Relaxed structures: ZnO

Biaxial strain was applied to ZnO in the (10-10) plane. Positive strain is tensile. The atoms and the rest of the lattice relaxed, so that the only stress is the imposed one.

ZnO (P63mc), relaxed in r2SCAN+D4 (our DFT code):
{"group": "P6_3mc", "cell": {"a": 3.226, "c": 5.195}, "sites": [["O", "2b", "1/3", "2/3", 0.3794], ["Zn", "2b", "1/3", "2/3", 0.9996]]}

ZnO (P63mc), -0.75% biaxial strain in the (10-10) plane, relaxed in r2SCAN (our DFT code):
{"group": "Cmc2_1", "cell": {"a": 3.211, "b": 5.652, "c": 5.172}, "sites": [["O", "4a", 0, 0.3351, 0.6196], ["Zn", "4a", 0, 0.3343, 0.0014]]}

ZnO (P63mc), -0.75% biaxial strain in the (10-10) plane, relaxed in PBEsol (our DFT code):
{"group": "Cmc2_1", "cell": {"a": 3.206, "b": 5.643, "c": 5.175}, "sites": [["O", "4a", 0, 0.3351, 0.62], ["Zn", "4a", 0, 0.3343, 0.001]]}

ZnO (P63mc), -0.75% biaxial strain in the (10-10) plane, relaxed in AM05 (VASP):
{"group": "Cmc2_1", "cell": {"a": 3.22, "b": 5.665, "c": 5.193}, "sites": [["O", "4a", 0, 0.3351, 0.6198], ["Zn", "4a", 0, 0.3342, 0.0012]]}

ZnO (P63mc), -0.75% biaxial strain in the (10-10) plane, relaxed in r2SCAN+D4 (our DFT code):
{"group": "Cmc2_1", "cell": {"a": 3.202, "b": 5.637, "c": 5.156}, "sites": [["O", "4a", 0, 0.3351, 0.6195], ["Zn", "4a", 0, 0.3343, 0.0015]]}

ZnO (P63mc), -1.5% biaxial strain in the (10-10) plane, relaxed in r2SCAN (our DFT code):
{"group": "Cmc2_1", "cell": {"a": 3.187, "b": 5.701, "c": 5.133}, "sites": [["O", "4a", 0, 0.3367, 0.6184], ["Zn", "4a", 0, 0.3353, 0.0026]]}

ZnO (P63mc), -1.5% biaxial strain in the (10-10) plane, relaxed in PBEsol (our DFT code):
{"group": "Cmc2_1", "cell": {"a": 3.181, "b": 5.692, "c": 5.136}, "sites": [["O", "4a", 0, 0.3369, 0.6188], ["Zn", "4a", 0, 0.3352, 0.0022]]}

ZnO (P63mc), -1.5% biaxial strain in the (10-10) plane, relaxed in AM05 (VASP):
{"group": "Cmc2_1", "cell": {"a": 3.195, "b": 5.713, "c": 5.154}, "sites": [["O", "4a", 0, 0.3368, 0.6188], ["Zn", "4a", 0, 0.3352, 0.0022]]}

ZnO (P63mc), -1.5% biaxial strain in the (10-10) plane, relaxed in r2SCAN+D4 (our DFT code):
{"group": "Cmc2_1", "cell": {"a": 3.178, "b": 5.687, "c": 5.117}, "sites": [["O", "4a", 0, 0.3368, 0.6183], ["Zn", "4a", 0, 0.3354, 0.0027]]}

ZnO (P63mc), -2.25% biaxial strain in the (10-10) plane, relaxed in r2SCAN (our DFT code):
{"group": "Cmc2_1", "cell": {"a": 3.162, "b": 5.751, "c": 5.094}, "sites": [["O", "4a", 0, 0.3383, 0.6172], ["Zn", "4a", 0, 0.3364, 0.0038]]}

ZnO (P63mc), -2.25% biaxial strain in the (10-10) plane, relaxed in PBEsol (our DFT code):
{"group": "Cmc2_1", "cell": {"a": 3.157, "b": 5.741, "c": 5.097}, "sites": [["O", "4a", 0, 0.3385, 0.6176], ["Zn", "4a", 0, 0.3362, 0.0034]]}

ZnO (P63mc), -2.25% biaxial strain in the (10-10) plane, relaxed in AM05 (VASP):
{"group": "Cmc2_1", "cell": {"a": 3.171, "b": 5.761, "c": 5.115}, "sites": [["O", "4a", 0, 0.3384, 0.6176], ["Zn", "4a", 0, 0.3362, 0.0034]]}

ZnO (P63mc), -2.25% biaxial strain in the (10-10) plane, relaxed in r2SCAN+D4 (our DFT code):
{"group": "Cmc2_1", "cell": {"a": 3.153, "b": 5.737, "c": 5.078}, "sites": [["O", "4a", 0, 0.3384, 0.6171], ["Zn", "4a", 0, 0.3365, 0.0039]]}

ZnO (P63mc), -2.25% biaxial strain in the (10-10) plane, other dimensions held, relaxed in r2SCAN (our DFT code):
{"group": "Cmc2_1", "cell": {"a": 3.162, "b": 5.604, "c": 5.094}, "sites": [["O", "4a", 0, 0.3358, 0.619], ["Zn", "4a", 0, 0.3348, 0.002]]}

ZnO (P63mc), -2.25% biaxial strain in the (10-10) plane, other dimensions held, relaxed in PBEsol (our DFT code):
{"group": "Cmc2_1", "cell": {"a": 3.157, "b": 5.594, "c": 5.097}, "sites": [["O", "4a", 0, 0.336, 0.6194], ["Zn", "4a", 0, 0.3347, 0.0016]]}

ZnO (P63mc), -2.25% biaxial strain in the (10-10) plane, other dimensions held, relaxed in AM05 (VASP):
{"group": "Cmc2_1", "cell": {"a": 3.171, "b": 5.619, "c": 5.115}, "sites": [["O", "4a", 0, 0.336, 0.6193], ["Zn", "4a", 0, 0.3346, 0.0017]]}

ZnO (P63mc), -2.25% biaxial strain in the (10-10) plane, other dimensions held, relaxed in r2SCAN+D4 (our DFT code):
{"group": "Cmc2_1", "cell": {"a": 3.153, "b": 5.587, "c": 5.078}, "sites": [["O", "4a", 0, 0.3359, 0.619], ["Zn", "4a", 0, 0.3348, 0.002]]}
